Relaxed structures: MgCdZn4Se6

A uniaxial stress strained MgCdZn4Se6 along [1-100]. Positive strain is tensile. Indices refer to the conventional cell of the ordered crystal (P3m1). The atoms and the rest of the lattice relaxed, so that the only stress is the imposed one.

MgCdZn4Se6 (P3m1), -0.75% uniaxial strain along [1-100], relaxed in HSE06 (VASP):
{"group": "Cm", "cell": {"a": 7.054, "b": 4.116, "c": 20.251, "beta": 90.26}, "sites": [["Cd", "2a", 0.1657, 0.5, 0.9211], ["Mg", "2a", 0.333, 0, 0.5796], ["Se", "2a", 0.0002, 0, 0.8676], ["Se", "2a", 0.0007, 0, 0.3737], ["Se", "2a", 0.1669, 0.5, 0.0518], ["Se", "2a", 0.1673, 0.5, 0.5345], ["Se", "2a", 0.3337, 0, 0.7068], ["Se", "2a", 0.3337, 0, 0.2129], ["Zn", "2a", 0.1667, 0.5, 0.4127], ["Zn", "2a", 0.3328, 0, 0.0911], ["Zn", "2a", 0.4996, 0.5, 0.7463], ["Zn", "2a", 0.4997, 0.5, 0.2519]]}

MgCdZn4Se6 (P3m1), -0.75% uniaxial strain along [1-100], relaxed in PBEsol (VASP):
{"group": "Cm", "cell": {"a": 6.987, "b": 4.077, "c": 20.099, "beta": 90.26}, "sites": [["Cd", "2a", 0.1657, 0.5, 0.922], ["Mg", "2a", 0.3326, 0, 0.5798], ["Se", "2a", 0.0002, 0, 0.8679], ["Se", "2a", 0.0005, 0, 0.3729], ["Se", "2a", 0.167, 0.5, 0.533], ["Se", "2a", 0.1672, 0.5, 0.0525], ["Se", "2a", 0.3338, 0, 0.2128], ["Se", "2a", 0.3339, 0, 0.7079], ["Zn", "2a", 0.1663, 0.5, 0.4116], ["Zn", "2a", 0.3331, 0, 0.0913], ["Zn", "2a", 0.4997, 0.5, 0.2514], ["Zn", "2a", 0.4998, 0.5, 0.747]]}

MgCdZn4Se6 (P3m1), -0.75% uniaxial strain along [1-100], relaxed in r2SCAN (VASP):
{"group": "Cm", "cell": {"a": 7.022, "b": 4.098, "c": 20.186, "beta": 90.28}, "sites": [["Cd", "2a", 0.1656, 0.5, 0.9217], ["Mg", "2a", 0.3336, 0, 0.5794], ["Se", "2a", 0.0001, 0, 0.8671], ["Se", "2a", 0.0016, 0, 0.3734], ["Se", "2a", 0.1657, 0.5, 0.0525], ["Se", "2a", 0.168, 0.5, 0.5339], ["Se", "2a", 0.3334, 0, 0.7068], ["Se", "2a", 0.3339, 0, 0.213], ["Zn", "2a", 0.1677, 0.5, 0.4125], ["Zn", "2a", 0.3315, 0, 0.0914], ["Zn", "2a", 0.4992, 0.5, 0.7463], ["Zn", "2a", 0.4998, 0.5, 0.2518]]}

MgCdZn4Se6 (P3m1), -1.5% uniaxial strain along [1-100], relaxed in HSE06 (VASP):
{"group": "Cm", "cell": {"a": 7.001, "b": 4.129, "c": 20.281, "beta": 90.53}, "sites": [["Cd", "2a", 0.1643, 0.5, 0.9212], ["Mg", "2a", 0.3324, 0, 0.5797], ["Se", "2a", 0, 0, 0.8675], ["Se", "2a", 0.0017, 0, 0.3736], ["Se", "2a", 0.1675, 0.5, 0.0517], ["Se", "2a", 0.1679, 0.5, 0.5344], ["Se", "2a", 0.3336, 0, 0.7067], ["Se", "2a", 0.3344, 0, 0.2128], ["Zn", "2a", 0.167, 0.5, 0.4128], ["Zn", "2a", 0.3328, 0, 0.0912], ["Zn", "2a", 0.4987, 0.5, 0.7463], ["Zn", "2a", 0.4996, 0.5, 0.252]]}

MgCdZn4Se6 (P3m1), -1.5% uniaxial strain along [1-100], relaxed in PBEsol (VASP):
{"group": "Cm", "cell": {"a": 6.935, "b": 4.091, "c": 20.128, "beta": 90.54}, "sites": [["Cd", "2a", 0.1645, 0.5, 0.9222], ["Mg", "2a", 0.332, 0, 0.5799], ["Se", "2a", 0.0003, 0, 0.8677], ["Se", "2a", 0.0011, 0, 0.3728], ["Se", "2a", 0.1675, 0.5, 0.5328], ["Se", "2a", 0.1678, 0.5, 0.0524], ["Se", "2a", 0.3343, 0, 0.7078], ["Se", "2a", 0.3344, 0, 0.2127], ["Zn", "2a", 0.1662, 0.5, 0.4117], ["Zn", "2a", 0.3329, 0, 0.0914], ["Zn", "2a", 0.4994, 0.5, 0.747], ["Zn", "2a", 0.4995, 0.5, 0.2515]]}

MgCdZn4Se6 (P3m1), -1.5% uniaxial strain along [1-100], relaxed in r2SCAN (VASP):
{"group": "Cm", "cell": {"a": 6.969, "b": 4.111, "c": 20.215, "beta": 90.57}, "sites": [["Cd", "2a", 0.1642, 0.5, 0.9219], ["Mg", "2a", 0.333, 0, 0.5795], ["Se", "2a", 0.0029, 0, 0.3732], ["Se", "2a", 0.1673, 0.5, 0.0525], ["Se", "2a", 0.1684, 0.5, 0.5337], ["Se", "2a", 0.3331, 0, 0.7068], ["Se", "2a", 0.3336, 0, 0.2129], ["Se", "2a", 0.4999, 0.5, 0.8671], ["Zn", "2a", 0.1685, 0.5, 0.4125], ["Zn", "2a", 0.3325, 0, 0.0915], ["Zn", "2a", 0.4981, 0.5, 0.7465], ["Zn", "2a", 0.4986, 0.5, 0.2518]]}

MgCdZn4Se6 (P3m1), -2.25% uniaxial strain along [1-100], relaxed in HSE06 (VASP):
{"group": "Cm", "cell": {"a": 6.948, "b": 4.143, "c": 20.309, "beta": 90.82}, "sites": [["Cd", "2a", 0.1631, 0.5, 0.9214], ["Mg", "2a", 0.3319, 0, 0.5798], ["Se", "2a", 0.0001, 0, 0.8674], ["Se", "2a", 0.0026, 0, 0.3735], ["Se", "2a", 0.1681, 0.5, 0.0517], ["Se", "2a", 0.1685, 0.5, 0.5342], ["Se", "2a", 0.3338, 0, 0.7066], ["Se", "2a", 0.335, 0, 0.2127], ["Zn", "2a", 0.1671, 0.5, 0.4129], ["Zn", "2a", 0.3326, 0, 0.0913], ["Zn", "2a", 0.4981, 0.5, 0.7464], ["Zn", "2a", 0.4993, 0.5, 0.2521]]}

MgCdZn4Se6 (P3m1), -2.25% uniaxial strain along [1-100], relaxed in PBEsol (VASP):
{"group": "Cm", "cell": {"a": 6.882, "b": 4.105, "c": 20.156, "beta": 90.81}, "sites": [["Cd", "2a", 0.1637, 0.5, 0.9224], ["Mg", "2a", 0.3312, 0, 0.58], ["Se", "2a", 0.0007, 0, 0.8676], ["Se", "2a", 0.0015, 0, 0.3727], ["Se", "2a", 0.1678, 0.5, 0.5327], ["Se", "2a", 0.1685, 0.5, 0.0523], ["Se", "2a", 0.3349, 0, 0.7077], ["Se", "2a", 0.3349, 0, 0.2126], ["Zn", "2a", 0.1657, 0.5, 0.4117], ["Zn", "2a", 0.3327, 0, 0.0915], ["Zn", "2a", 0.4991, 0.5, 0.2516], ["Zn", "2a", 0.4992, 0.5, 0.7471]]}

MgCdZn4Se6 (P3m1), -2.25% uniaxial strain along [1-100], relaxed in r2SCAN (VASP):
{"group": "Cm", "cell": {"a": 6.916, "b": 4.125, "c": 20.243, "beta": 90.86}, "sites": [["Cd", "2a", 0.1626, 0.5, 0.922], ["Mg", "2a", 0.3321, 0, 0.5796], ["Se", "2a", 0.0037, 0, 0.3731], ["Se", "2a", 0.1685, 0.5, 0.0524], ["Se", "2a", 0.1687, 0.5, 0.5336], ["Se", "2a", 0.3336, 0, 0.7067], ["Se", "2a", 0.3338, 0, 0.2128], ["Se", "2a", 0.4995, 0.5, 0.867], ["Zn", "2a", 0.1686, 0.5, 0.4126], ["Zn", "2a", 0.3331, 0, 0.0916], ["Zn", "2a", 0.4978, 0.5, 0.2519], ["Zn", "2a", 0.4979, 0.5, 0.7466]]}

MgCdZn4Se6 (P3m1), -2.25% uniaxial strain along [1-100], other dimensions held, relaxed in HSE06 (VASP):
{"group": "Cm", "cell": {"a": 6.948, "b": 4.103, "c": 20.222, "beta": 90.0}, "sites": [["Cd", "2a", 0.1634, 0.5, 0.0784], ["Mg", "2a", 0.3304, 0, 0.4201], ["Se", "2a", 0.0007, 0, 0.1327], ["Se", "2a", 0.0014, 0, 0.6265], ["Se", "2a", 0.1671, 0.5, 0.4658], ["Se", "2a", 0.1697, 0.5, 0.9483], ["Se", "2a", 0.3346, 0, 0.2935], ["Se", "2a", 0.3353, 0, 0.7873], ["Zn", "2a", 0.1655, 0.5, 0.5871], ["Zn", "2a", 0.3339, 0, 0.9087], ["Zn", "2a", 0.4987, 0.5, 0.2537], ["Zn", "2a", 0.4994, 0.5, 0.7479]]}

MgCdZn4Se6 (P3m1), -2.25% uniaxial strain along [1-100], other dimensions held, relaxed in PBEsol (VASP):
{"group": "Cm", "cell": {"a": 6.882, "b": 4.065, "c": 20.068, "beta": 90.0}, "sites": [["Cd", "2a", 0.1635, 0.5, 0.0774], ["Mg", "2a", 0.3296, 0, 0.4199], ["Se", "2a", 0.0008, 0, 0.6273], ["Se", "2a", 0.0009, 0, 0.1325], ["Se", "2a", 0.1664, 0.5, 0.4674], ["Se", "2a", 0.1699, 0.5, 0.9476], ["Se", "2a", 0.3353, 0, 0.7874], ["Se", "2a", 0.3358, 0, 0.2924], ["Zn", "2a", 0.1648, 0.5, 0.5883], ["Zn", "2a", 0.3339, 0, 0.9084], ["Zn", "2a", 0.4993, 0.5, 0.7484], ["Zn", "2a", 0.4997, 0.5, 0.253]]}

MgCdZn4Se6 (P3m1), -2.25% uniaxial strain along [1-100], other dimensions held, relaxed in r2SCAN (VASP):
{"group": "Cm", "cell": {"a": 6.915, "b": 4.085, "c": 20.156, "beta": 90.0}, "sites": [["Cd", "2a", 0.1625, 0.5, 0.0777], ["Mg", "2a", 0.3304, 0, 0.4203], ["Se", "2a", 0.0035, 0, 0.6269], ["Se", "2a", 0.1672, 0.5, 0.4665], ["Se", "2a", 0.17, 0.5, 0.9475], ["Se", "2a", 0.3336, 0, 0.2934], ["Se", "2a", 0.3346, 0, 0.7872], ["Se", "2a", 0.4998, 0.5, 0.1332], ["Zn", "2a", 0.1681, 0.5, 0.5874], ["Zn", "2a", 0.3342, 0, 0.9083], ["Zn", "2a", 0.4975, 0.5, 0.2536], ["Zn", "2a", 0.4985, 0.5, 0.7481]]}
